Relaxed structures: MgCdZnO3

One point defect at a time was put into MgCdZnO3: Cd-on-Mg antisite; Cd-on-Zn antisite; Zn-on-Cd antisite. The perfect cell has 36 atoms. Its lattice was held, and the atoms relaxed.

MgCdZnO3 (C2/m), relaxed in HSE06:
{"group": "C2/m", "cell": {"a": 13.776, "b": 3.089, "c": 6.258, "beta": 103.22}, "sites": [["Cd", "4i", 0.1681, 0, 0.0898], ["Mg", "4i", 0.0003, 0.5, 0.743], ["O", "2a", 0, 0, 0], ["O", "2c", 0, 0, 0.5], ["O", "4i", 0.159, 0.5, 0.8081], ["O", "4i", 0.1599, 0.5, 0.3532], ["Zn", "4i", 0.1602, 0, 0.5755]]}

A neutral Cd-on-Mg antisite in MgCdZnO3 (C2/m), 36-atom cell, relaxed in HSE06:
36
Lattice="1.4406 3.0887 -6.0896 -6.8879 -1.5443 -0.0107 -1.4406 6.1773 6.0896" pbc="T T T"
Cd -5.804 3.086 -4.562
O -3.564 3.077 -3.888
Zn -1.434 3.078 -3.502
O 0.707 3.014 -2.995
Zn -4.055 1.524 -2.57
Zn -4.047 4.652 -2.576
O -1.675 4.652 -2.154
O -1.696 1.519 -2.125
Mg 0.374 1.515 -1.598
Mg 0.368 4.646 -1.562
O -4.432 -0.015 -1.168
O -4.425 3.104 -1.202
O -4.394 6.176 -1.165
Cd -2.197 3.101 -0.567
Cd -2.198 -0.012 -0.541
Cd -2.17 6.178 -0.542
O 0.006 3.182 -0.071
O -6.888 4.643 0.015
Cd -4.737 1.555 0.515
Cd -4.703 4.63 0.538
Cd -4.684 7.707 0.537
O -2.591 1.565 1.131
O -2.47 4.628 1.168
O -2.449 7.719 1.171
Mg -0.382 4.665 1.577
Mg -0.372 7.689 1.57
O -5.21 3.086 2.143
O -5.198 6.184 2.141
Zn -2.852 3.1 2.581
Zn -2.82 6.175 2.586
O -0.72 6.17 3.034
O -7.624 1.619 3.107
Zn -5.485 4.63 3.505
O -3.188 4.636 3.922
Mg -7.948 3.096 4.518
O -8.299 4.558 5.981

A neutral Cd-on-Mg antisite in MgCdZnO3 (C2/m), 36-atom cell, relaxed in PBEsol:
36
Lattice="1.4357 3.0873 -6.0859 -6.8657 -1.5437 -0.011 -1.4357 6.1747 6.0859" pbc="T T T"
Cd -5.776 3.086 -4.558
O -3.539 3.075 -3.878
Zn -1.423 3.078 -3.499
O 0.7 3.014 -2.993
Zn -4.019 1.525 -2.563
Zn -4.011 4.648 -2.573
O -1.688 4.652 -2.16
O -1.707 1.517 -2.13
Mg 0.366 1.513 -1.589
Mg 0.365 4.649 -1.573
O -4.419 -0.015 -1.177
O -4.41 3.102 -1.214
O -4.382 6.174 -1.177
Cd -2.2 3.099 -0.562
Cd -2.2 -0.013 -0.533
Cd -2.172 6.176 -0.538
O 0.003 3.181 -0.079
O -6.864 4.64 0.01
Cd -4.721 1.553 0.511
Cd -4.679 4.628 0.533
Cd -4.662 7.705 0.536
O -2.584 1.565 1.143
O -2.466 4.627 1.177
O -2.442 7.715 1.183
Mg -0.378 4.657 1.575
Mg -7.23 6.147 1.56
O -5.178 3.085 2.149
O -5.165 6.182 2.15
Zn -2.862 3.098 2.573
Zn -2.829 6.173 2.581
O -0.718 6.168 3.034
O -0.735 3.161 3.111
Zn -5.457 4.629 3.505
O -3.187 4.635 3.914
Mg -7.928 3.094 4.511
O -8.274 4.552 5.98

A neutral Cd-on-Mg antisite in MgCdZnO3 (C2/m), 36-atom cell, relaxed in r2SCAN:
36
Lattice="1.4389 3.0878 -6.0871 -6.8852 -1.5439 -0.012 -1.4389 6.1756 6.0871" pbc="T T T"
Cd -5.797 3.086 -4.563
O -3.555 3.076 -3.878
Zn -1.431 3.079 -3.5
O 0.705 3.012 -2.993
Zn -4.046 1.525 -2.568
Zn -4.037 4.65 -2.576
O -1.679 4.652 -2.159
O -1.699 1.518 -2.13
Mg 0.371 1.513 -1.597
Mg 0.367 4.647 -1.567
O -4.435 -0.015 -1.176
O -4.427 3.103 -1.211
O -4.397 6.174 -1.175
Cd -2.204 3.1 -0.566
Cd -2.204 -0.012 -0.537
Cd -2.176 6.177 -0.542
O 0.004 3.183 -0.077
O -6.884 4.641 0.012
Cd -4.734 1.554 0.513
Cd -4.694 4.628 0.537
Cd -4.676 7.705 0.537
O -2.59 1.566 1.139
O -2.466 4.628 1.175
O -2.445 7.716 1.18
Mg -0.381 4.663 1.577
Mg -7.254 6.144 1.559
O -5.205 3.085 2.147
O -5.192 6.182 2.147
Zn -2.856 3.099 2.578
Zn -2.825 6.174 2.584
O -0.719 6.169 3.033
O -0.736 3.163 3.115
Zn -5.479 4.629 3.503
O -3.187 4.635 3.915
Mg -7.946 3.095 4.513
O -8.295 4.553 5.977

A neutral Cd-on-Zn antisite in MgCdZnO3 (C2/m), 36-atom cell, relaxed in HSE06:
36
Lattice="1.4406 3.0887 -6.0896 -6.8879 -1.5443 -0.0107 -1.4406 6.1773 6.0896" pbc="T T T"
Mg 1.064 4.642 -4.542
O -3.803 3.098 -3.972
Cd -1.492 3.09 -3.545
O -6.116 1.536 -3.045
Zn -4.103 1.526 -2.583
Zn -4.129 4.656 -2.596
O -1.686 1.453 -2.078
O -1.657 4.727 -2.086
Mg -6.514 -0.015 -1.566
Mg -6.5 3.104 -1.566
O -4.431 -0.016 -1.153
O -4.404 3.103 -1.199
O -4.443 6.179 -1.183
Cd -2.173 3.115 -0.567
Cd -2.197 -0.029 -0.533
Cd -2.184 6.179 -0.546
O -6.874 1.558 -0.026
O -6.853 4.634 0.007
O -0.009 9.251 0.02
Cd -4.708 1.569 0.512
Cd -4.68 4.634 0.543
Cd -4.726 7.696 0.527
O -2.446 1.643 1.097
O -2.446 7.624 1.112
O -2.46 4.634 1.174
Mg -0.371 4.645 1.557
Mg -7.244 6.157 1.555
O -5.182 3.082 2.145
O -5.167 6.175 2.16
Zn -2.814 3.118 2.579
Zn -2.819 6.149 2.592
O -0.719 3.097 3.038
O -7.594 4.632 3.037
Zn -5.508 4.626 3.502
O -3.127 4.631 3.939
Mg -1.075 4.632 4.531

A neutral Cd-on-Zn antisite in MgCdZnO3 (C2/m), 36-atom cell, relaxed in PBEsol:
36
Lattice="1.4357 3.0873 -6.0859 -6.8657 -1.5437 -0.011 -1.4357 6.1747 6.0859" pbc="T T T"
Mg 1.06 4.642 -4.539
O -3.79 3.097 -3.965
Cd -1.493 3.088 -3.546
O -6.094 1.535 -3.042
Zn -4.067 1.526 -2.577
Zn -4.099 4.653 -2.593
O -1.704 1.446 -2.082
O -1.667 4.732 -2.095
Mg -6.497 -0.016 -1.566
Mg -6.479 3.104 -1.568
O -4.416 -0.017 -1.161
O -4.385 3.102 -1.212
O -4.427 6.177 -1.192
Cd -2.173 3.119 -0.571
Cd -2.201 -0.032 -0.522
Cd -2.186 6.175 -0.543
O -6.852 1.558 -0.028
O -6.829 4.631 0.005
O -0.011 9.247 0.018
Cd -4.684 1.568 0.509
Cd -4.656 4.632 0.538
Cd -4.702 7.693 0.526
O -2.439 1.652 1.101
O -2.434 7.61 1.124
O -2.454 4.632 1.184
Mg -7.231 3.099 1.548
Mg -7.213 6.154 1.558
O -5.147 3.08 2.152
O -5.135 6.173 2.167
Zn -2.827 3.117 2.57
Zn -2.83 6.146 2.588
O -0.717 3.097 3.037
O -7.568 4.629 3.037
Zn -5.468 4.624 3.507
O -3.138 4.63 3.929
Mg -1.076 4.631 4.526

A neutral Cd-on-Zn antisite in MgCdZnO3 (C2/m), 36-atom cell, relaxed in r2SCAN:
36
Lattice="1.4389 3.0878 -6.0871 -6.8852 -1.5439 -0.012 -1.4389 6.1756 6.0871" pbc="T T T"
Mg 1.062 4.642 -4.54
O -3.808 3.097 -3.967
Cd -1.499 3.089 -3.546
O -6.114 1.535 -3.045
Zn -4.096 1.525 -2.582
Zn -4.123 4.655 -2.596
O -1.691 1.447 -2.08
O -1.658 4.732 -2.093
Mg -6.514 -0.016 -1.567
Mg -6.498 3.104 -1.569
O -4.433 -0.016 -1.16
O -4.404 3.102 -1.209
O -4.443 6.177 -1.191
Cd -2.178 3.118 -0.573
Cd -2.205 -0.032 -0.527
Cd -2.19 6.176 -0.546
O -6.871 1.558 -0.028
O -6.849 4.632 0.004
O -0.01 9.248 0.019
Cd -4.699 1.569 0.511
Cd -4.67 4.632 0.542
Cd -4.717 7.693 0.527
O -2.44 1.649 1.1
O -2.438 7.614 1.121
O -2.455 4.632 1.181
Mg -0.368 4.644 1.558
Mg -7.238 6.154 1.556
O -5.176 3.081 2.15
O -5.163 6.173 2.165
Zn -2.818 3.118 2.574
Zn -2.823 6.147 2.591
O -0.717 3.097 3.037
O -7.589 4.63 3.036
Zn -5.496 4.625 3.503
O -3.132 4.63 3.931
Mg -1.075 4.631 4.528

A neutral Zn-on-Cd antisite in MgCdZnO3 (C2/m), 36-atom cell, relaxed in HSE06:
36
Lattice="1.4406 3.0887 -6.0896 -6.8879 -1.5443 -0.0107 -1.4406 6.1773 6.0896" pbc="T T T"
Mg 1.055 4.64 -4.53
O -3.758 3.099 -3.969
Zn -1.388 3.099 -3.489
O 0.718 3.098 -3.043
O 0.71 6.161 -3.03
Zn -4.024 1.568 -2.566
Zn -4.024 4.619 -2.572
O -1.741 1.626 -2.057
O -1.732 4.575 -2.103
Mg 0.35 1.565 -1.554
Mg 0.369 4.627 -1.563
O -4.44 -0.003 -1.175
O -4.315 3.085 -1.151
O -4.422 6.189 -1.18
Cd -2.181 6.17 -0.553
Cd -2.201 0.009 -0.538
Zn -2.106 3.098 -0.549
O -0.064 3.093 -0.033
O -6.876 4.634 -0.016
O -0.018 9.251 0.007
Cd -4.7 1.561 0.524
Cd -4.675 4.619 0.533
Cd -4.716 7.721 0.533
O -2.458 1.598 1.116
O -2.439 4.537 1.052
O -2.483 7.71 1.201
Mg -0.389 4.616 1.544
Mg -0.373 7.726 1.574
O -5.217 3.08 2.14
O -5.153 6.177 2.161
Zn -2.803 3.078 2.555
Zn -2.844 6.191 2.594
O -0.757 6.183 3.035
Zn -5.524 4.628 3.494
O -3.137 4.635 3.905
Mg -7.953 3.082 4.511

A neutral Zn-on-Cd antisite in MgCdZnO3 (C2/m), 36-atom cell, relaxed in PBEsol:
36
Lattice="1.4357 3.0873 -6.0859 -6.8657 -1.5437 -0.011 -1.4357 6.1747 6.0859" pbc="T T T"
Mg 1.053 4.639 -4.526
O -3.728 3.098 -3.959
Zn -1.402 3.101 -3.495
O 0.717 3.097 -3.042
O 0.708 6.159 -3.028
Zn -3.991 1.567 -2.562
Zn -3.992 4.618 -2.566
O -1.753 1.632 -2.058
O -1.74 4.574 -2.107
Mg 0.342 1.563 -1.557
Mg 0.368 4.625 -1.563
O -4.425 -0.004 -1.188
O -4.286 3.085 -1.156
O -4.405 6.188 -1.189
Cd -2.203 0.006 -0.536
Zn -2.115 3.096 -0.547
Cd -2.181 6.169 -0.547
O -0.067 3.091 -0.033
O -6.853 4.633 -0.014
O -0.019 9.247 0.005
Cd -4.681 1.56 0.519
Cd -4.653 4.619 0.531
Cd -4.693 7.719 0.529
O -2.455 1.598 1.121
O -2.433 4.525 1.051
O -2.477 7.706 1.213
Mg -0.386 4.613 1.549
Mg -7.232 6.179 1.565
O -5.181 3.078 2.15
O -5.118 6.176 2.168
Zn -2.818 3.073 2.552
Zn -2.852 6.188 2.588
O -0.757 6.178 3.032
Zn -5.483 4.626 3.497
O -3.144 4.633 3.891
Mg -1.066 4.625 4.516

A neutral Zn-on-Cd antisite in MgCdZnO3 (C2/m), 36-atom cell, relaxed in r2SCAN:
36
Lattice="1.4389 3.0878 -6.0871 -6.8852 -1.5439 -0.012 -1.4389 6.1756 6.0871" pbc="T T T"
Mg 1.054 4.639 -4.527
O -3.752 3.098 -3.962
Zn -1.396 3.1 -3.49
O 0.717 3.097 -3.042
O 0.709 6.16 -3.03
Zn -4.015 1.568 -2.565
Zn -4.015 4.618 -2.57
O -1.746 1.63 -2.057
O -1.735 4.572 -2.106
Mg 0.346 1.564 -1.555
Mg 0.369 4.626 -1.564
O -4.442 -0.004 -1.185
O -4.309 3.085 -1.158
O -4.424 6.188 -1.188
Cd -2.187 6.17 -0.552
Cd -2.208 0.006 -0.538
Zn -2.109 3.097 -0.549
O -0.065 3.092 -0.033
O -6.873 4.633 -0.016
O -0.019 9.248 0.005
Cd -4.693 1.561 0.522
Cd -4.667 4.619 0.533
Cd -4.708 7.719 0.532
O -2.455 1.6 1.119
O -2.434 4.529 1.052
O -2.48 7.707 1.211
Mg -0.388 4.614 1.546
Mg -7.256 6.18 1.563
O -5.209 3.079 2.147
O -5.147 6.176 2.166
Zn -2.811 3.076 2.552
Zn -2.849 6.189 2.592
O -0.758 6.18 3.033
Zn -5.514 4.626 3.493
O -3.139 4.634 3.894
Mg -7.951 3.081 4.506
